Relaxed structures: SrGa2B2O7

The amount of N in SrGa2B2O7 was varied, by putting it in place of one O atom (site 4 of 4) in cells of 48 and 24 atoms. In each cell the atoms and the lattice relaxed.

SrGa2B2O7 (Cmcm), relaxed in HSE12:
{"group": "Cmcm", "cell": {"a": 11.722, "b": 8.347, "c": 5.724}, "sites": [["B", "8g", 0.1091, 0.4051, 0.25], ["Ga", "8g", 0.2089, 0.0844, 0.25], ["O", "4c", 0, 0.3405, 0.25], ["O", "8e", 0.1307, 0, 0], ["O", "8g", 0.1313, 0.4347, 0.75], ["O", "8g", 0.198, 0.3035, 0.25], ["Sr", "4c", 0, 0.1829, 0.75]]}

N substituting for O (site 4 of 4) in SrGa2B2O7 (Cmcm), 3.57% N, spin-polarized, relaxed in HSE06:
48
Lattice="-0.0197 -8.3563 0 5.8998 4.1921 -5.7555 5.8801 -4.1642 5.7555" pbc="T T T"
Sr 5.878 -2.678 -4.317
B 7.114 0.727 -4.317
B 4.576 0.787 -4.317
O 5.868 1.317 -4.317
O 4.339 -4.182 -2.887
O 7.432 -4.167 -2.88
Ga 3.435 -3.47 -1.45
O 4.342 0.56 -1.45
O 7.45 0.573 -1.467
O 2.321 -5.812 -1.449
O 9.451 -5.8 -1.446
Sr 5.874 -5.69 -1.422
O 1.55 -3.619 -1.411
O 10.222 -3.604 -1.428
Ga 8.342 -3.455 -1.441
O 3.571 -1.636 -1.432
O 8.221 -1.62 -1.429
O 5.897 -1.305 -1.435
B 4.61 -0.778 -1.439
B 7.18 -0.77 -1.443
Ga 2.462 0.709 -1.437
Ga 9.335 0.723 -1.427
O 4.363 -4.175 -0.023
O 7.415 -4.156 -0.004
O 1.552 -0.003 0.002
O 10.239 0.01 0.009
Ga 2.46 -9.079 1.439
Ga 9.282 -9.042 1.439
O 7.403 -8.875 1.439
O 4.335 -8.835 1.439
B 4.583 -7.493 1.439
B 7.15 -7.532 1.439
O 5.879 -6.971 1.439
O 8.207 -6.696 1.439
O 3.551 -6.635 1.439
Ga 8.322 -4.861 1.439
O 1.471 -4.792 1.439
Ga 3.402 -4.786 1.439
O 10.201 -4.715 1.439
N 2.411 -2.621 1.439
Sr 5.866 -2.617 1.439
O 9.422 -2.52 1.439
O 4.363 -4.175 2.9
O 7.415 -4.156 2.881
O 5.877 -9.662 4.313
B 4.59 -9.134 4.317
B 7.16 -9.126 4.321
Sr 5.874 -5.69 4.299

N substituting for O (site 4 of 4) in SrGa2B2O7 (Cmcm), 3.57% N, spin-polarized, relaxed in PBEsol:
48
Lattice="-0.0248 -8.3051 0 5.8994 4.17 -5.7019 5.8746 -4.1351 5.7019" pbc="T T T"
Sr 5.879 -2.679 -4.276
O 7.324 -0.619 -4.276
B 7.098 0.725 -4.276
B 4.572 0.786 -4.276
O 5.858 1.347 -4.276
O 4.354 -4.158 -2.86
O 7.411 -4.153 -2.856
O 7.426 0.594 -1.451
O 2.346 -5.759 -1.419
O 9.418 -5.734 -1.423
Sr 5.87 -5.64 -1.41
O 1.527 -3.576 -1.4
O 10.243 -3.552 -1.413
Ga 3.421 -3.442 -1.438
Ga 8.351 -3.435 -1.433
O 3.544 -1.599 -1.428
O 8.245 -1.589 -1.431
O 5.897 -1.324 -1.427
B 4.616 -0.767 -1.431
B 7.176 -0.762 -1.436
O 4.369 0.583 -1.438
Ga 2.476 0.7 -1.418
Ga 9.321 0.728 -1.413
O 4.387 -4.133 -0.023
O 7.39 -4.122 -0.006
O 1.536 -0.018 0.005
O 10.253 0.012 0.009
Ga 2.468 -9.059 1.425
Ga 9.256 -8.979 1.425
O 4.346 -8.791 1.425
O 7.367 -8.835 1.425
B 7.132 -7.48 1.425
B 4.569 -7.434 1.425
O 5.867 -6.892 1.425
O 8.22 -6.669 1.425
O 3.515 -6.592 1.425
Ga 8.327 -4.825 1.425
Ga 3.379 -4.729 1.425
O 10.216 -4.701 1.425
N 2.424 -2.651 1.425
Sr 5.871 -2.606 1.425
O 9.38 -2.517 1.425
O 4.387 -4.133 2.874
O 7.39 -4.122 2.857
O 5.872 -9.629 4.278
B 4.591 -9.072 4.282
B 7.151 -9.067 4.287
Sr 5.87 -5.64 4.261

N substituting for O (site 4 of 4) in SrGa2B2O7 (Cmcm), 3.57% N, spin-polarized, relaxed in r2SCAN:
48
Lattice="-0.0204 -8.3676 0 5.8817 4.1983 -5.7115 5.8613 -4.1693 5.7115" pbc="T T T"
Sr 5.859 -2.674 -4.284
O 7.335 -0.593 -4.284
B 7.094 0.743 -4.284
B 4.557 0.797 -4.284
O 5.847 1.343 -4.284
O 4.333 -4.19 -2.865
O 7.402 -4.172 -2.858
O 7.417 0.569 -1.456
O 2.332 -5.819 -1.437
O 9.404 -5.807 -1.433
Sr 5.858 -5.703 -1.415
O 1.535 -3.629 -1.4
O 10.202 -3.613 -1.415
Ga 3.422 -3.473 -1.44
Ga 8.32 -3.457 -1.43
O 3.542 -1.637 -1.423
O 8.214 -1.62 -1.419
O 5.879 -1.33 -1.428
B 4.594 -0.787 -1.431
B 7.161 -0.78 -1.434
O 4.34 0.556 -1.441
Ga 2.458 0.712 -1.426
Ga 9.303 0.725 -1.416
O 4.359 -4.181 -0.022
O 7.383 -4.16 -0.004
O 1.54 -0.002 0.003
O 10.215 0.008 0.009
Ga 2.456 -9.098 1.428
Ga 9.247 -9.056 1.428
O 7.367 -8.881 1.428
O 4.331 -8.84 1.428
B 4.564 -7.492 1.428
B 7.129 -7.532 1.428
O 5.86 -6.956 1.428
O 8.198 -6.705 1.428
O 3.52 -6.643 1.428
Ga 8.298 -4.869 1.428
Ga 3.386 -4.792 1.428
O 10.178 -4.716 1.428
N 2.416 -2.624 1.428
Sr 5.846 -2.615 1.428
O 9.372 -2.524 1.428
O 4.359 -4.181 2.878
O 7.383 -4.16 2.86
O 5.859 -9.698 4.284
B 4.574 -9.155 4.286
B 7.14 -9.147 4.29
Sr 5.858 -5.703 4.271

N substituting for O (site 4 of 4) in SrGa2B2O7 (Cmcm), 3.57% N, spin-polarized, relaxed in r2SCAN+D3(BJ)-ATM:
48
Lattice="-0.0202 -8.3528 0 5.8683 4.1907 -5.6872 5.8481 -4.1621 5.6872" pbc="T T T"
Sr 5.845 -2.67 -4.265
O 7.315 -0.593 -4.265
B 7.077 0.743 -4.265
B 4.546 0.795 -4.265
O 5.833 1.347 -4.265
O 4.327 -4.183 -2.853
O 7.382 -4.163 -2.846
O 2.333 -5.804 -1.431
O 9.377 -5.793 -1.428
Sr 5.846 -5.692 -1.412
O 1.527 -3.62 -1.394
O 10.184 -3.604 -1.409
Ga 3.412 -3.465 -1.433
Ga 8.303 -3.448 -1.424
O 3.529 -1.631 -1.415
O 8.201 -1.613 -1.412
O 5.866 -1.335 -1.421
B 4.584 -0.786 -1.423
B 7.144 -0.778 -1.427
O 4.336 0.558 -1.435
O 7.395 0.571 -1.45
Ga 2.455 0.714 -1.42
Ga 9.28 0.726 -1.41
O 4.353 -4.174 -0.022
O 7.363 -4.153 -0.004
O 1.534 -0.001 0.003
O 10.195 0.008 0.009
Ga 2.453 -9.082 1.422
Ga 9.224 -9.043 1.422
O 7.345 -8.868 1.422
O 4.328 -8.828 1.422
B 4.554 -7.48 1.422
B 7.112 -7.519 1.422
O 5.847 -6.937 1.422
O 8.185 -6.699 1.422
O 3.506 -6.637 1.422
Ga 8.281 -4.863 1.422
Ga 3.377 -4.788 1.422
O 10.16 -4.711 1.422
N 2.414 -2.62 1.422
Sr 5.833 -2.613 1.422
O 9.344 -2.524 1.422
O 7.363 -4.153 2.848
O 4.353 -4.174 2.866
O 5.846 -9.688 4.265
B 4.564 -9.139 4.267
B 7.124 -9.131 4.271
Sr 5.846 -5.692 4.255

N substituting for O (site 4 of 4) in SrGa2B2O7 (Cmcm), 3.57% N, spin-polarized, relaxed in HSE12:
48
Lattice="-0.0189 -8.3466 0 5.8839 4.1867 -5.7344 5.865 -4.1599 5.7344" pbc="T T T"
Sr 5.861 -2.673 -4.301
B 7.097 0.727 -4.301
B 4.564 0.785 -4.301
O 5.853 1.312 -4.301
O 4.326 -4.178 -2.877
O 7.414 -4.159 -2.868
O 7.431 0.571 -1.462
O 2.316 -5.805 -1.447
O 9.426 -5.796 -1.441
Sr 5.86 -5.684 -1.418
O 1.548 -3.616 -1.406
O 10.193 -3.602 -1.422
Ga 3.427 -3.465 -1.445
Ga 8.319 -3.448 -1.434
O 3.561 -1.636 -1.426
O 8.199 -1.618 -1.42
O 5.881 -1.303 -1.428
B 4.596 -0.777 -1.433
B 7.161 -0.769 -1.436
O 4.328 0.558 -1.446
Ga 2.454 0.712 -1.433
Ga 9.311 0.722 -1.422
O 4.349 -4.173 -0.022
O 7.398 -4.152 -0.003
O 1.549 0.001 0.001
O 10.21 0.009 0.009
Ga 2.454 -9.064 1.434
Ga 9.259 -9.037 1.434
O 7.386 -8.864 1.434
O 4.325 -8.826 1.434
B 4.573 -7.487 1.434
B 7.134 -7.524 1.434
O 5.865 -6.965 1.434
O 8.187 -6.689 1.434
O 3.542 -6.632 1.434
Ga 8.3 -4.859 1.434
O 1.472 -4.783 1.434
Ga 3.394 -4.789 1.434
O 10.173 -4.71 1.434
N 2.404 -2.61 1.434
Sr 5.849 -2.615 1.434
O 9.398 -2.518 1.434
O 4.349 -4.173 2.889
O 7.398 -4.152 2.871
O 5.862 -9.65 4.295
B 4.578 -9.124 4.3
B 7.142 -9.115 4.303
Sr 5.86 -5.684 4.285

N substituting for O (site 4 of 4) in SrGa2B2O7 (Cmcm), 7.14% N, spin-polarized, relaxed in HSE06:
24
Lattice="0 0 -5.7681 -5.9272 -4.2027 0 -5.8857 4.1454 0" pbc="T T T"
Sr -5.939 -2.701 -4.326
Ga -9.343 -0.774 -4.326
O -4.438 -0.628 -4.326
Ga -2.504 -0.628 -4.326
O -7.47 -0.539 -4.326
B -4.688 0.701 -4.326
B -7.228 0.801 -4.326
O -5.921 1.313 -4.326
N -3.48 1.529 -4.326
O -8.249 1.667 -4.326
O -10.258 -0.054 -2.882
O -1.524 -0.028 -2.871
O -8.218 -1.684 -1.442
O -3.57 -1.653 -1.442
O -5.892 -1.333 -1.442
B -7.183 -0.817 -1.442
B -4.607 -0.802 -1.442
O -7.459 0.517 -1.442
O -4.326 0.543 -1.442
Ga -9.341 0.655 -1.442
Ga -2.435 0.685 -1.442
Sr -5.897 2.624 -1.442
O -10.258 -0.054 -0.002
O -1.524 -0.028 -0.013

N substituting for O (site 4 of 4) in SrGa2B2O7 (Cmcm), 7.14% N, spin-polarized, relaxed in PBEsol:
24
Lattice="0 0 -5.7164 -5.9387 -4.1747 0 -5.8862 4.1022 0" pbc="T T T"
Sr -5.933 -2.707 -4.287
Ga -9.336 -0.815 -4.287
O -4.491 -0.658 -4.287
O -7.46 -0.56 -4.287
Ga -2.532 -0.595 -4.287
B -4.715 0.688 -4.287
B -7.247 0.796 -4.287
O -5.941 1.332 -4.287
N -3.476 1.463 -4.287
O -8.294 1.643 -4.287
O -10.279 -0.08 -2.858
O -1.499 -0.02 -2.845
O -8.247 -1.65 -1.429
O -3.545 -1.631 -1.429
O -5.891 -1.36 -1.429
B -7.175 -0.813 -1.429
B -4.61 -0.803 -1.429
O -7.432 0.533 -1.429
Ga -9.328 0.623 -1.429
O -4.348 0.555 -1.429
Ga -2.447 0.684 -1.429
Sr -5.895 2.606 -1.429
O -10.279 -0.08 0
O -1.499 -0.02 -0.013

N substituting for O (site 4 of 4) in SrGa2B2O7 (Cmcm), 7.14% N, spin-polarized, relaxed in r2SCAN:
24
Lattice="0 0 -5.7234 -5.9103 -4.2084 0 -5.8677 4.1492 0" pbc="T T T"
Sr -5.924 -2.699 -4.293
Ga -9.312 -0.784 -4.293
O -4.44 -0.623 -4.293
Ga -2.504 -0.629 -4.293
O -7.439 -0.535 -4.293
B -4.674 0.715 -4.293
B -7.214 0.811 -4.293
O -5.907 1.338 -4.293
N -3.458 1.529 -4.293
O -8.247 1.668 -4.293
O -10.234 -0.054 -2.86
O -1.509 -0.031 -2.849
O -8.209 -1.687 -1.431
O -3.54 -1.655 -1.431
O -5.873 -1.36 -1.431
B -7.162 -0.828 -1.431
B -4.59 -0.814 -1.431
O -7.424 0.513 -1.431
O -4.322 0.538 -1.431
Ga -9.308 0.656 -1.431
Ga -2.429 0.686 -1.431
Sr -5.873 2.619 -1.431
O -10.234 -0.054 -0.002
O -1.509 -0.031 -0.012

N substituting for O (site 4 of 4) in SrGa2B2O7 (Cmcm), 7.14% N, spin-polarized, relaxed in r2SCAN+D3(BJ)-ATM:
24
Lattice="0 0 -5.6986 -5.8982 -4.2019 0 -5.8552 4.1421 0" pbc="T T T"
Sr -5.913 -2.696 -4.274
Ga -9.292 -0.785 -4.274
O -4.435 -0.623 -4.274
Ga -2.501 -0.633 -4.274
O -7.418 -0.538 -4.274
B -4.665 0.715 -4.274
B -7.198 0.808 -4.274
O -5.896 1.342 -4.274
N -3.447 1.525 -4.274
O -8.236 1.659 -4.274
O -10.216 -0.053 -2.848
O -1.503 -0.032 -2.837
O -8.197 -1.681 -1.425
O -3.527 -1.647 -1.425
O -5.86 -1.364 -1.425
B -7.147 -0.827 -1.425
B -4.581 -0.812 -1.425
O -7.403 0.514 -1.425
O -4.318 0.54 -1.425
Ga -9.286 0.658 -1.425
Ga -2.425 0.686 -1.425
Sr -5.858 2.615 -1.425
O -10.216 -0.053 -0.002
O -1.503 -0.032 -0.012

N substituting for O (site 4 of 4) in SrGa2B2O7 (Cmcm), 7.14% N, spin-polarized, relaxed in HSE12:
24
Lattice="0 0 -5.7461 -5.909 -4.1991 0 -5.8696 4.1446 0" pbc="T T T"
Sr -5.925 -2.695 -4.31
Ga -9.317 -0.767 -4.31
O -4.419 -0.623 -4.31
Ga -2.494 -0.638 -4.31
O -7.448 -0.537 -4.31
B -4.67 0.703 -4.31
B -7.206 0.799 -4.31
O -5.903 1.31 -4.31
N -3.469 1.537 -4.31
O -8.225 1.664 -4.31
O -10.227 -0.047 -2.871
O -1.522 -0.031 -2.86
O -8.195 -1.685 -1.437
O -3.56 -1.65 -1.437
O -5.876 -1.33 -1.437
B -7.165 -0.816 -1.437
B -4.594 -0.8 -1.437
O -7.441 0.516 -1.437
O -4.313 0.542 -1.437
Ga -9.316 0.663 -1.437
Ga -2.428 0.685 -1.437
Sr -5.879 2.623 -1.437
O -10.227 -0.047 -0.002
O -1.522 -0.031 -0.013
